Crystal record: Cu2ZnTiS2Se2 (Ama2)

This crystal was modelled from Cu2ZnSnS2Se2 (Fmm2) by replacing Sn by Ti, then rearranging the Cu and Ti atoms into a pattern of space group Ama2.

Method
Our DFT code relaxed the cell in r2SCAN, with our DFT code's soft PAW datasets, plane waves to 500 eV, Gaussian smearing of 0.1 eV. A copy was also relaxed with PBEsol (our DFT code).

Computing times, on virtual CPUs of a shared AMD EPYC server
Method | k-points | One run
r2SCAN (our DFT code) | 6×6×5 | 92 s on 8 CPUs
PBEsol (our DFT code) | 6×6×5 | 5 min on 4 CPUs
r2SCAN (our DFT code, second run) | 6×6×5 | 2.9 min on 2 CPUs
HSE06 (VASP) | 3×3×3 | not given
PBEsol+DMFT (w2dynamics) | 6×6×4 | not given
One run is the wall time to compute the 16-atom cell from scratch, at fixed geometry with those k-points, plus any analysis of its bands, orbitals and charges, which differs between methods. DMFT's k-points and times are for primitive cells, which can have fewer atoms, and one run covers its bands and all the iterations of its loop.

r2SCAN tends to overstate a metal's moments. The formation energy's elemental references include the S8 molecule. The spins were started parallel, and another order may lie lower.

Structure
The crystal is orthorhombic (Ama2). Its primitive cell in extended XYZ format, in Å:
16
Lattice="0 3.852 -5.5392 0 3.852 5.5392 7.6235 0 0" pbc="T T T"
S 5.73 3.809 4.285
S 1.919 3.895 -1.254
S 1.893 3.809 4.285
S 5.705 3.895 -1.254
Cu 1.906 5.778 0.06
Cu 5.718 5.778 0.06
Cu 3.812 4.085 3.123
Cu 0 3.619 -2.416
Ti 5.718 1.926 -0.075
Ti 1.906 1.926 -0.075
Zn 3.812 3.763 -2.652
Zn 0 3.942 2.887
Se 3.812 2.053 1.543
Se 0 5.804 1.452
Se 3.812 5.752 1.452
Se 0 1.799 1.543

Properties
Formation energy (eV/atom): r2SCAN gives −0.743, PBEsol gives −0.597
Spin moment per atom (μB): r2SCAN gives 0.03, PBEsol gives 0.03
Volume per atom (Å³): r2SCAN gives 20.33, PBEsol gives 19.75

It has no band gap in r2SCAN, and the states at the Fermi level are mainly Ti d and Se p. The hybrid HSE06 in our DFT code has no result, as its electronic state failed the program's own checks. Dynamical mean-field theory (PBEsol+DMFT in w2dynamics; U = 3.7 eV and J = 0.57 eV on Ti d; a static U of 3 eV on S p and 3 eV on Se p) describes the paramagnet at 600 K. Such results depend on U and J, and some true Mott insulators stay metals. The paramagnet is a Fermi liquid. It has a mass enhancement of 1.3 and no large unscreened d moment.

Stability
At 0 K, the machine-learned potential PET-OMat-S finds no imaginary vibration in a supercell of 64 atoms. In r2SCAN another ordering, of space group C2, lies 75 meV/atom lower.